Relaxed structures: Co5Pd

The amount of Ag in Co5Pd was varied, by putting it in place of one Pd atom in cells of 48 and 24 atoms. In each cell the atoms and the lattice relaxed.

Co5Pd (P-3m1), spin-polarized, relaxed in r2SCAN (our DFT code):
{"group": "P-3m1", "cell": {"a": 2.549, "c": 24.624}, "sites": [["Co", "2d", "1/3", "2/3", 0.1219], ["Co", "2d", "1/3", "2/3", 0.283], ["Co", "2d", "1/3", "2/3", 0.639], ["Co", "2d", "1/3", "2/3", 0.7999], ["Co", "2d", "1/3", "2/3", 0.961], ["Pd", "2d", "1/3", "2/3", 0.4496]]}

Co5Pd (P-3m1), spin-polarized, relaxed in BEEF-vdW (VASP):
{"group": "P-3m1", "cell": {"a": 2.577, "c": 24.784}, "sites": [["Co", "2d", "1/3", "2/3", 0.1205], ["Co", "2d", "1/3", "2/3", 0.2813], ["Co", "2d", "1/3", "2/3", 0.64], ["Co", "2d", "1/3", "2/3", 0.7999], ["Co", "2d", "1/3", "2/3", 0.96], ["Pd", "2d", "1/3", "2/3", 0.4493]]}

Ag substituting for Pd in Co5Pd (P-3m1), 12.5% Ag, spin-polarized, relaxed in r2SCAN (our DFT code):
{"group": "P3m1", "cell": {"a": 5.093, "c": 24.709}, "sites": [["Ag", "1a", 0, 0, 0.4547], ["Co", "1a", 0, 0, 0.1215], ["Co", "1a", 0, 0, 0.282], ["Co", "1a", 0, 0, 0.6402], ["Co", "1a", 0, 0, 0.8002], ["Co", "1a", 0, 0, 0.9609], ["Co", "1c", "2/3", "1/3", 0.0389], ["Co", "1c", "2/3", "1/3", 0.1994], ["Co", "1c", "2/3", "1/3", 0.3606], ["Co", "1c", "2/3", "1/3", 0.7175], ["Co", "1c", "2/3", "1/3", 0.8783], ["Co", "3d", 0, 0.5, 0.9609], ["Co", "3d", 0.0006, 0.5003, 0.2824], ["Co", "3d", 0.165, 0.3301, 0.3596], ["Co", "3d", 0.1667, 0.3333, 0.0389], ["Co", "3d", 0.1667, 0.3333, 0.8783], ["Co", "3d", 0.1668, 0.3336, 0.1995], ["Co", "3d", 0.1669, 0.3338, 0.7176], ["Co", "3d", 0.5, 0.0001, 0.1214], ["Co", "3d", 0.5001, 0.0002, 0.8003], ["Co", "3d", 0.5002, 0.0005, 0.6394], ["Pd", "1c", "2/3", "1/3", 0.55], ["Pd", "3d", 0.1671, 0.3343, 0.552], ["Pd", "3d", 0.5, 0, 0.4484]]}

Ag substituting for Pd in Co5Pd (P-3m1), 12.5% Ag, spin-polarized, relaxed in PBEsol (our DFT code):
{"group": "P3m1", "cell": {"a": 5.064, "c": 24.332}, "sites": [["Ag", "1a", 0, 0, 0.4532], ["Co", "1a", 0, 0, 0.1202], ["Co", "1a", 0, 0, 0.2808], ["Co", "1a", 0, 0, 0.6403], ["Co", "1a", 0, 0, 0.7998], ["Co", "1a", 0, 0, 0.9599], ["Co", "1c", "2/3", "1/3", 0.0399], ["Co", "1c", "2/3", "1/3", 0.1999], ["Co", "1c", "2/3", "1/3", 0.3602], ["Co", "1c", "2/3", "1/3", 0.7189], ["Co", "1c", "2/3", "1/3", 0.8796], ["Co", "3d", 0.0002, 0.5001, 0.281], ["Co", "3d", 0.1663, 0.3326, 0.3592], ["Co", "3d", 0.1667, 0.3333, 0.0399], ["Co", "3d", 0.1667, 0.3333, 0.8795], ["Co", "3d", 0.1667, 0.3335, 0.1999], ["Co", "3d", 0.1668, 0.3336, 0.7189], ["Co", "3d", 0.5, 0, 0.7999], ["Co", "3d", 0.5, 0, 0.1203], ["Co", "3d", 0.5, 0, 0.9599], ["Co", "3d", 0.5006, 0.0012, 0.6401], ["Pd", "1c", "2/3", "1/3", 0.5497], ["Pd", "3d", 0, 0.5, 0.449], ["Pd", "3d", 0.1671, 0.3343, 0.5516]]}

Ag substituting for Pd in Co5Pd (P-3m1), 12.5% Ag, spin-polarized, relaxed in BEEF-vdW (VASP):
{"group": "P3m1", "cell": {"a": 5.168, "c": 24.792}, "sites": [["Ag", "1a", 0, 0, 0.4539], ["Co", "1a", 0, 0, 0.12], ["Co", "1a", 0, 0, 0.2804], ["Co", "1a", 0, 0, 0.641], ["Co", "1a", 0, 0, 0.8002], ["Co", "1a", 0, 0, 0.9601], ["Co", "1c", "2/3", "1/3", 0.0397], ["Co", "1c", "2/3", "1/3", 0.1995], ["Co", "1c", "2/3", "1/3", 0.3594], ["Co", "1c", "2/3", "1/3", 0.7193], ["Co", "1c", "2/3", "1/3", 0.8797], ["Co", "3d", 0.0003, 0.5002, 0.2806], ["Co", "3d", 0.1659, 0.3319, 0.3586], ["Co", "3d", "1/6", 0.3333, 0.8796], ["Co", "3d", 0.1667, 0.3334, 0.0397], ["Co", "3d", 0.1667, 0.3335, 0.1995], ["Co", "3d", 0.1669, 0.3338, 0.7192], ["Co", "3d", 0.5, 0, 0.9601], ["Co", "3d", 0.5, 0, 0.8003], ["Co", "3d", 0.5, 0.0001, 0.1201], ["Co", "3d", 0.5008, 0.0016, 0.6406], ["Pd", "1c", "2/3", "1/3", 0.5499], ["Pd", "3d", 0, 0.5, 0.4483], ["Pd", "3d", 0.1672, 0.3344, 0.5523]]}

Ag substituting for Pd in Co5Pd (P-3m1), 25% Ag, spin-polarized, relaxed in r2SCAN (our DFT code):
24
Lattice="2.5528 0 0 -1.2764 2.2108 0 0 0 49.4441" pbc="T T T"
Co 1.276 0.737 0.888
Co 0 1.474 2.926
Co 1.276 0.737 4.848
Co 0 1.474 6.895
Co 1.276 0.737 8.793
Ag 0 1.474 11.17
Pd 1.276 0.737 13.717
Co 0 1.474 15.9
Co 1.276 0.737 17.818
Co 0 1.474 19.859
Co 1.276 0.737 21.781
Co 0 1.474 23.82
Co 1.276 0.737 25.74
Co 0 1.474 27.779
Co 1.276 0.737 29.701
Co 0 1.474 31.742
Co 1.276 0.737 33.66
Pd 0 1.474 35.837
Pd 1.276 0.737 38.316
Co 0 1.474 40.492
Co 1.276 0.737 42.411
Co 0 1.474 44.451
Co 1.276 0.737 46.373
Co 0 1.474 48.412

Ag substituting for Pd in Co5Pd (P-3m1), 25% Ag, spin-polarized, relaxed in PBEsol (our DFT code):
24
Lattice="2.5315 0 0 -1.2658 2.1924 0 0 0 48.8186" pbc="T T T"
Co 1.266 0.731 0.913
Co 0 1.462 2.869
Co 1.266 0.731 4.809
Co 0 1.462 6.783
Co 1.266 0.731 8.683
Ag 0 1.462 11.014
Pd 1.266 0.731 13.519
Co 0 1.462 15.703
Co 1.266 0.731 17.616
Co 0 1.462 19.59
Co 1.266 0.731 21.53
Co 0 1.462 23.487
Co 1.266 0.731 25.434
Co 0 1.462 27.391
Co 1.266 0.731 29.331
Co 0 1.462 31.304
Co 1.266 0.731 33.218
Pd 0 1.462 35.387
Pd 1.266 0.731 37.831
Co 0 1.462 40
Co 1.266 0.731 41.914
Co 0 1.462 43.887
Co 1.266 0.731 45.827
Co 0 1.462 47.784

Ag substituting for Pd in Co5Pd (P-3m1), 25% Ag, spin-polarized, relaxed in BEEF-vdW (VASP):
24
Lattice="2.5807 0 0 -1.2903 2.2349 0 0 0 49.8195" pbc="T T T"
Co 1.29 0.745 0.915
Co 0 1.49 2.91
Co 1.29 0.745 4.883
Co 0 1.49 6.898
Co 1.29 0.745 8.833
Ag 0 1.49 11.241
Pd 1.29 0.745 13.821
Co 0 1.49 16.054
Co 1.29 0.745 18.001
Co 0 1.49 20.015
Co 1.29 0.745 21.988
Co 0 1.49 23.982
Co 1.29 0.745 25.963
Co 0 1.49 27.958
Co 1.29 0.745 29.931
Co 0 1.49 31.943
Co 1.29 0.745 33.891
Pd 0 1.49 36.103
Pd 1.29 0.745 38.612
Co 0 1.49 40.824
Co 1.29 0.745 42.772
Co 0 1.49 44.785
Co 1.29 0.745 46.758
Co 0 1.49 48.753
